Relaxed structures: Sn2GeSe3

In Sn2GeSe3, a fraction x of the Se atoms was replaced by S. Every composition used one cell of 12 atoms with 6 of these sites, and the atoms and the lattice relaxed.

Sn2GeSe3 (Cm), relaxed in PBEsol (our DFT code):
{"group": "Cm", "cell": {"a": 7.116, "b": 4.106, "c": 10.129, "beta": 90.07}, "sites": [["Ge", "2a", 0.162, 0.5, 0.317], ["Se", "2a", 0.0029, 0, 0.4609], ["Se", "2a", 0.1695, 0.5, 0.81], ["Se", "2a", 0.3364, 0, 0.1592], ["Sn", "2a", 0.3311, 0, 0.6418], ["Sn", "2a", 0.4982, 0.5, 0.9919]]}

Sn2GeSe3 (Cm), relaxed in r2SCAN (our DFT code):
{"group": "Cm", "cell": {"a": 7.631, "b": 4.122, "c": 10.19, "beta": 92.54}, "sites": [["Ge", "2a", 0.1283, 0.5, 0.3191], ["Se", "2a", 0.0223, 0, 0.4624], ["Se", "2a", 0.1922, 0.5, 0.8078], ["Se", "2a", 0.3559, 0, 0.1542], ["Sn", "2a", 0.3172, 0, 0.6445], ["Sn", "2a", 0.4841, 0.5, 0.9928]]}

Sn2GeSe3 (Cm), relaxed in HSE03 (our DFT code):
{"group": "Cm", "cell": {"a": 7.527, "b": 4.131, "c": 10.2, "beta": 91.87}, "sites": [["Ge", "2a", 0.1325, 0.5, 0.3179], ["Se", "2a", 0.0206, 0, 0.4624], ["Se", "2a", 0.1892, 0.5, 0.809], ["Se", "2a", 0.3538, 0, 0.1559], ["Sn", "2a", 0.3186, 0, 0.6436], ["Sn", "2a", 0.4853, 0.5, 0.992]]}

Sn2GeSe3 (Cm), relaxed in HSE06 (our DFT code):
{"group": "Cm", "cell": {"a": 7.559, "b": 4.124, "c": 10.192, "beta": 92.14}, "sites": [["Ge", "2a", 0.1315, 0.5, 0.3182], ["Se", "2a", 0.0215, 0, 0.4621], ["Se", "2a", 0.1903, 0.5, 0.8086], ["Se", "2a", 0.3547, 0, 0.1556], ["Sn", "2a", 0.3178, 0, 0.6439], ["Sn", "2a", 0.4843, 0.5, 0.9924]]}

Sn2GeSe3 (Cm), relaxed in LDA (CP2K):
{"group": "Cm", "cell": {"a": 7.149, "b": 4.066, "c": 10.029, "beta": 90.7}, "sites": [["Ge", "2a", 0.1484, 0.5, 0.3179], ["Se", "2a", 0.0115, 0, 0.4613], ["Se", "2a", 0.1787, 0.5, 0.809], ["Se", "2a", 0.345, 0, 0.157], ["Sn", "2a", 0.3248, 0, 0.6433], ["Sn", "2a", 0.4917, 0.5, 0.9923]]}

Sn2GeSe2S (Cm), relaxed in r2SCAN (our DFT code) (doubtful: it relaxed to a cell whose proportions differ from the given one's by over 8%):
{"group": "Cm", "cell": {"a": 21.136, "b": 4.056, "c": 7.718, "beta": 108.16}, "sites": [["Ge", "2a", 0.1549, 0, 0.4437], ["Ge", "2a", 0.1562, 0.5, 0.9493], ["S", "2a", 0.2384, 0.5, 0.7892], ["S", "2a", 0.407, 0.5, 0.2862], ["Se", "2a", 0.0821, 0, 0.763], ["Se", "2a", 0.0834, 0.5, 0.2746], ["Se", "2a", 0.2375, 0, 0.2441], ["Se", "2a", 0.4106, 0, 0.7588], ["Sn", "2a", 0.3144, 0, 0.9728], ["Sn", "2a", 0.3184, 0.5, 0.4618], ["Sn", "2a", 0.4856, 0, 0.474], ["Sn", "2a", 0.4925, 0.5, 0.9635]]}

Sn2GeSe2S (Cm), relaxed in HSE03 (our DFT code):
{"group": "Cm", "cell": {"a": 21.286, "b": 4.074, "c": 7.559, "beta": 108.51}, "sites": [["Ge", "2a", 0.3429, 0, 0.0484], ["Ge", "2a", 0.3452, 0.5, 0.5473], ["S", "2a", 0.0942, 0, 0.7222], ["S", "2a", 0.2628, 0, 0.2178], ["Se", "2a", 0.0891, 0.5, 0.2406], ["Se", "2a", 0.2633, 0.5, 0.7553], ["Se", "2a", 0.416, 0, 0.7256], ["Se", "2a", 0.4184, 0.5, 0.2402], ["Sn", "2a", 0.0064, 0, 0.0313], ["Sn", "2a", 0.0145, 0.5, 0.5274], ["Sn", "2a", 0.1803, 0, 0.5358], ["Sn", "2a", 0.1861, 0.5, 0.0272]]}

Sn2GeSe2S (Cm), relaxed in HSE06 (our DFT code):
{"group": "Cm", "cell": {"a": 21.251, "b": 4.058, "c": 7.636, "beta": 108.32}, "sites": [["Ge", "2a", 0.3434, 0, 0.0474], ["Ge", "2a", 0.3451, 0.5, 0.5528], ["S", "2a", 0.0941, 0, 0.7166], ["S", "2a", 0.2625, 0, 0.2125], ["Se", "2a", 0.0887, 0.5, 0.243], ["Se", "2a", 0.2628, 0.5, 0.7572], ["Se", "2a", 0.4158, 0, 0.7266], ["Se", "2a", 0.418, 0.5, 0.2384], ["Sn", "2a", 0.0066, 0, 0.0353], ["Sn", "2a", 0.0149, 0.5, 0.526], ["Sn", "2a", 0.1808, 0, 0.5365], ["Sn", "2a", 0.1865, 0.5, 0.0269]]}

Sn2GeSe2S (Cm), relaxed in LDA (CP2K):
{"group": "Cm", "cell": {"a": 20.919, "b": 4.026, "c": 7.111, "beta": 109.27}, "sites": [["Ge", "2a", 0.3417, 0, 0.042], ["Ge", "2a", 0.3429, 0.5, 0.5207], ["S", "2a", 0.095, 0, 0.7453], ["S", "2a", 0.2644, 0, 0.2429], ["Se", "2a", 0.0914, 0.5, 0.243], ["Se", "2a", 0.2657, 0.5, 0.7557], ["Se", "2a", 0.416, 0, 0.7308], ["Se", "2a", 0.4199, 0.5, 0.2458], ["Sn", "2a", 0.0067, 0, 0.0124], ["Sn", "2a", 0.0119, 0.5, 0.5278], ["Sn", "2a", 0.1802, 0, 0.5286], ["Sn", "2a", 0.1834, 0.5, 0.0242]]}

Sn2GeSeS2 (Cm), relaxed in LDA (CP2K):
{"group": "Cm", "cell": {"a": 20.701, "b": 3.973, "c": 7.022, "beta": 109.28}, "sites": [["Ge", "2a", 0.1524, 0, 0.4681], ["Ge", "2a", 0.1592, 0.5, 0.9622], ["S", "2a", 0.0816, 0.5, 0.2715], ["S", "2a", 0.2335, 0.5, 0.7506], ["S", "2a", 0.4048, 0.5, 0.2513], ["S", "2a", 0.411, 0, 0.7635], ["Se", "2a", 0.0797, 0, 0.754], ["Se", "2a", 0.2356, 0, 0.2464], ["Sn", "2a", 0.3186, 0, 0.9707], ["Sn", "2a", 0.3226, 0.5, 0.4815], ["Sn", "2a", 0.4901, 0, 0.4737], ["Sn", "2a", 0.4917, 0.5, 0.9873]]}

Sn4Ge2SeS5 (Cm), relaxed in LDA (CP2K):
{"group": "Cm", "cell": {"a": 20.627, "b": 3.956, "c": 6.908, "beta": 109.5}, "sites": [["Ge", "2a", 0.1565, 0, 0.7951], ["Ge", "2a", 0.1584, 0.5, 0.3174], ["S", "2a", 0.0839, 0, 0.4301], ["S", "2a", 0.2339, 0, 0.2518], ["S", "2a", 0.2361, 0.5, 0.7426], ["S", "2a", 0.4045, 0, 0.0848], ["S", "2a", 0.4092, 0.5, 0.5856], ["Se", "2a", 0.082, 0.5, 0.9218], ["Sn", "2a", 0.3167, 0.5, 0.1433], ["Sn", "2a", 0.3186, 0, 0.6436], ["Sn", "2a", 0.489, 0.5, 0.9835], ["Sn", "2a", 0.4919, 0, 0.4811]]}

Sn2GeS3 (Cm), relaxed in PBEsol (our DFT code):
{"group": "Cm", "cell": {"a": 6.938, "b": 3.955, "c": 9.734, "beta": 90.36}, "sites": [["Ge", "2a", 0.1451, 0.5, 0.3149], ["S", "2a", 0.0121, 0, 0.4628], ["S", "2a", 0.1794, 0.5, 0.8119], ["S", "2a", 0.3449, 0, 0.1612], ["Sn", "2a", 0.3256, 0, 0.6396], ["Sn", "2a", 0.4928, 0.5, 0.9904]]}

Sn2GeS3 (Cm), relaxed in r2SCAN (our DFT code) (doubtful: it relaxed to a cell whose proportions differ from the given one's by over 8%):
{"group": "Cm", "cell": {"a": 7.53, "b": 3.951, "c": 9.801, "beta": 93.76}, "sites": [["Ge", "2a", 0.1222, 0.5, 0.3202], ["S", "2a", 0.025, 0, 0.4608], ["S", "2a", 0.197, 0.5, 0.8067], ["S", "2a", 0.3609, 0, 0.154], ["Sn", "2a", 0.3135, 0, 0.6449], ["Sn", "2a", 0.4814, 0.5, 0.9943]]}

Sn2GeS3 (Cm), relaxed in HSE03 (our DFT code):
{"group": "Cm", "cell": {"a": 7.402, "b": 3.965, "c": 9.83, "beta": 92.93}, "sites": [["Ge", "2a", 0.1256, 0.5, 0.3191], ["S", "2a", 0.0235, 0, 0.461], ["S", "2a", 0.1941, 0.5, 0.8078], ["S", "2a", 0.3587, 0, 0.1552], ["Sn", "2a", 0.3153, 0, 0.6442], ["Sn", "2a", 0.4829, 0.5, 0.9934]]}

Sn2GeS3 (Cm), relaxed in HSE06 (our DFT code):
{"group": "Cm", "cell": {"a": 7.462, "b": 3.954, "c": 9.823, "beta": 93.38}, "sites": [["Ge", "2a", 0.1247, 0.5, 0.3195], ["S", "2a", 0.0245, 0, 0.4607], ["S", "2a", 0.1954, 0.5, 0.8073], ["S", "2a", 0.3599, 0, 0.1549], ["Sn", "2a", 0.314, 0, 0.6446], ["Sn", "2a", 0.4816, 0.5, 0.9938]]}

Sn2GeS3 (Cm), relaxed in BLYP (SIESTA) (doubtful: it relaxed to a cell whose proportions differ from the given one's by over 8%):
{"group": "Cm", "cell": {"a": 7.912, "b": 4.133, "c": 10.213, "beta": 93.87}, "sites": [["Ge", "2a", 0.118, 0.5, 0.3214], ["S", "2a", 0.0267, 0, 0.4626], ["S", "2a", 0.1993, 0.5, 0.8067], ["S", "2a", 0.3658, 0, 0.151], ["Sn", "2a", 0.3098, 0, 0.6465], ["Sn", "2a", 0.4805, 0.5, 0.9927]]}

Sn2GeS3 (Cm), relaxed in LDA (CP2K):
{"group": "Cm", "cell": {"a": 6.934, "b": 3.918, "c": 9.631, "beta": 90.72}, "sites": [["Ge", "2a", 0.1416, 0.5, 0.3157], ["S", "2a", 0.0148, 0, 0.4626], ["S", "2a", 0.1825, 0.5, 0.8112], ["S", "2a", 0.348, 0, 0.1601], ["Sn", "2a", 0.3231, 0, 0.6405], ["Sn", "2a", 0.4899, 0.5, 0.9907]]}
